Crystal record: Cd3PbSnSe2Te3 (C2)

Cd3PbSnSe2Te3 was derived from Pb4SnSe2Te3 (Imm2; itself made from PbTe by substitution) by replacing 75% of the Pb by Cd in an ordered pattern.

r2SCAN: meta-GGA DFT (VASP), gave the structure
HSE06: hybrid DFT (VASP), at the r2SCAN geometry
PBEsol: plane-wave DFT (VASP), relaxed for itself

Computing times, on virtual CPUs of a shared Intel Xeon server
Method | k-points | One run
r2SCAN (VASP) | 4×4×4 | 4.5 min on 12 CPUs
PBEsol (VASP) | 4×4×4 | 3.9 min on 8 CPUs
HSE06 (VASP) | 4×4×4 | 53 min on 16 CPUs
One run is the wall time to compute the 20-atom cell from scratch, at fixed geometry with those k-points, plus any analysis of its bands, orbitals and charges, which differs between methods. HSE06 (VASP) takes its exact exchange from every second k-point along each axis.

A machine-learned potential finds that this structure, once disturbed, distorts and gains at least 14 meV per atom. The HSE06 k-mesh misses a band edge, which was reached by a step of 0.24 eV along the r2SCAN bands. Spin-orbit coupling is left out of the properties listed below, though the crystal holds Pb and Te.

The crystal is monoclinic, C2 (No. 5), with a = 7.452 Å, b = 21.548 Å, c = 7.441 Å, β = 109.5°. Its sites are Se 4c (0.254, 0.4503, 0.258), 4c (0.247, 0.3523, 0.748); Sn 2b (0, 0.8565, 1/2), 2a (0, 0.3593, 0); Te 4c (0.248, 0.2519, 0.241), 4c (0.232, 0.1555, 0.751), 4c (0.231, 0.0396, 0.251); Cd 2b (0, 0.0456, 1/2), 2a (0, 0.9393, 0), 2b (0, 0.4427, 1/2), 2a (0, 0.7550, 0), 2b (0, 0.2591, 1/2), 2a (0, 0.1486, 0); Pb 2a (0, 0.5472, 0), 2b (0, 0.6474, 1/2).

Property | Method and value
Band gap (eV) | r2SCAN gives 0.15, HSE06 gives 0.41, PBEsol gives 0.00
Formation energy (eV/atom) | r2SCAN gives −0.456, PBEsol gives −0.348
Volume per atom (Å³) | r2SCAN gives 28.17, PBEsol gives 27.11

At 0 K, the machine-learned potential PET-OMAD-S finds it unstable, with imaginary vibration at the zone centre (down to 32i cm⁻¹).